Relaxed structures: ZnO

In ZnO, one Zn atom in 16 was replaced by Si, Ge or As. All runs used one cell of 32 atoms, in which the atoms and the lattice relaxed.

Si substituting for Zn in ZnO (Fm-3m), 1 in 16, spin-polarized, relaxed in r2SCAN (VASP):
{"group": "Im-3m", "cell": {"a": 8.608}, "sites": [["O", "8c", 0.25, 0.25, 0.25], ["O", "12d", 0, 0.25, 0.5], ["O", "12e", 0, 0, 0.2123], ["Si", "2a", 0, 0, 0], ["Zn", "6b", 0, 0, 0.5], ["Zn", "24h", 0, 0.2505, 0.2505]]}

Si substituting for Zn in ZnO (Fm-3m), 1 in 16, spin-polarized, relaxed in PBEsol (VASP):
{"group": "Im-3m", "cell": {"a": 8.599}, "sites": [["O", "8c", 0.25, 0.25, 0.25], ["O", "12d", 0, 0.25, 0.5], ["O", "12e", 0, 0, 0.213], ["Si", "2a", 0, 0, 0], ["Zn", "6b", 0, 0, 0.5], ["Zn", "24h", 0, 0.2505, 0.2505]]}

Ge substituting for Zn in ZnO (Fm-3m), 1 in 16, relaxed in r2SCAN (VASP):
{"group": "Im-3m", "cell": {"a": 8.619}, "sites": [["Ge", "2a", 0, 0, 0], ["O", "8c", 0.25, 0.25, 0.25], ["O", "12d", 0, 0.25, 0.5], ["O", "12e", 0, 0, 0.2609], ["Zn", "6b", 0, 0, 0.5], ["Zn", "24h", 0, 0.2525, 0.2525]]}

Ge substituting for Zn in ZnO (Fm-3m), 1 in 16, relaxed in PBEsol (VASP):
{"group": "Im-3m", "cell": {"a": 8.609}, "sites": [["Ge", "2a", 0, 0, 0], ["O", "8c", 0.25, 0.25, 0.25], ["O", "12d", 0, 0.25, 0.5], ["O", "12e", 0, 0, 0.2601], ["Zn", "6b", 0, 0, 0.5], ["Zn", "24h", 0, 0.2523, 0.2523]]}

As substituting for Zn in ZnO (Fm-3m), 1 in 16, relaxed in r2SCAN (VASP):
{"group": "R3m", "cell": {"a": 12.274, "c": 7.537}, "sites": [["As", "3a", 0, 0, 0.0384], ["O", "3a", 0, 0, 0.5181], ["O", "9b", 0.0047, 0.5023, 0.4971], ["O", "9b", 0.075, 0.15, 0.1731], ["O", "9b", 0.1845, 0.0922, 0.826], ["O", "18c", 0.0837, 0.4121, 0.1585], ["Zn", "9b", 0.0029, 0.5015, 0.9992], ["Zn", "9b", 0.0814, 0.1627, 0.6785], ["Zn", "9b", 0.1739, 0.0869, 0.3499], ["Zn", "18c", 0.081, 0.4094, 0.6584]]}

As substituting for Zn in ZnO (Fm-3m), 1 in 16, relaxed in PBEsol (VASP):
{"group": "R3m", "cell": {"a": 12.232, "c": 7.5}, "sites": [["As", "3a", 0, 0, 0.0243], ["O", "3a", 0, 0, 0.5108], ["O", "9b", 0.0029, 0.5014, 0.4987], ["O", "9b", 0.0772, 0.1544, 0.1681], ["O", "9b", 0.1801, 0.0901, 0.8276], ["O", "18c", 0.084, 0.4142, 0.1611], ["Zn", "9b", 0.0016, 0.5008, 0.0003], ["Zn", "9b", 0.0824, 0.1649, 0.6724], ["Zn", "9b", 0.172, 0.086, 0.346], ["Zn", "18c", 0.0812, 0.4114, 0.662]]}

As substituting for Zn in ZnO (Fm-3m), 1 in 16, relaxed in vdW-DF3-opt2 (Quantum ESPRESSO):
{"group": "R3m", "cell": {"a": 12.292, "c": 7.534}, "sites": [["As", "3a", 0, 0, 0.0234], ["O", "3a", 0, 0, 0.5124], ["O", "9b", 0.0033, 0.5017, 0.4986], ["O", "9b", 0.0778, 0.1555, 0.1695], ["O", "9b", 0.1798, 0.0899, 0.8289], ["O", "18c", 0.084, 0.4142, 0.1615], ["Zn", "9b", 0.0013, 0.5006, 0.001], ["Zn", "9b", 0.0826, 0.1652, 0.6721], ["Zn", "9b", 0.1719, 0.086, 0.3459], ["Zn", "18c", 0.081, 0.4114, 0.6628]]}
